Tetragonal MoNi8 from first principles

The starting structure is a calculated one from the Alexandria database (agm003268020).

How was it computed?
PBEsol: plane-wave DFT (Quantum ESPRESSO), gave the structure
PET-OMat-S: machine-learned potential, relaxed for itself

Computing times, on virtual CPUs of a shared Intel Xeon server
Method | k-points | One run
PBEsol (Quantum ESPRESSO) | 9×9×9 | 2.9 min on 8 CPUs
r2SCAN (VASP) | 9×9×9 | not given
PET-OMat-S | n/a | under 1 s on 1 CPU
One run is the wall time to compute the 9-atom cell from scratch, at fixed geometry with those k-points, plus any analysis of its bands, orbitals and charges, which differs between methods.

The properties listed below are for a state with no moment on Ni. The density of states is a broadened average over interpolated bands, and can be 20% or more from the value at the Fermi level itself.

Where are the atoms?
The crystal is tetragonal (I4/mmm). Its primitive cell in extended XYZ format, in Å:
9
Lattice="-3.7169 3.7169 1.7614 3.7169 -3.7169 1.7614 3.7169 3.7169 -1.7614" pbc="T T T"
Ni 2.474 2.474 0
Ni 1.243 1.243 1.761
Ni 1.243 -1.243 1.761
Ni -1.243 1.243 1.761
Ni 2.484 0 0
Ni 4.95 0 0
Ni 0 2.484 0
Ni 0 4.95 0
Mo 0 0 0

What is known of its stability?
At 0 K, PET-OMat-S finds no imaginary vibration in a supercell of 72 atoms.

What does the calculation predict?
Formation energy (eV/atom): PBEsol gives −0.057, PET-OMat-S gives −0.052
Volume per atom (Å³): PBEsol gives 10.82, PET-OMat-S gives 11.20
Bulk modulus (GPa): PET-OMat-S gives 210
Density of states at E_F (states/eV per atom): PBEsol gives 1.25

It has no band gap in PBEsol, and the states at the Fermi level are mainly Ni d.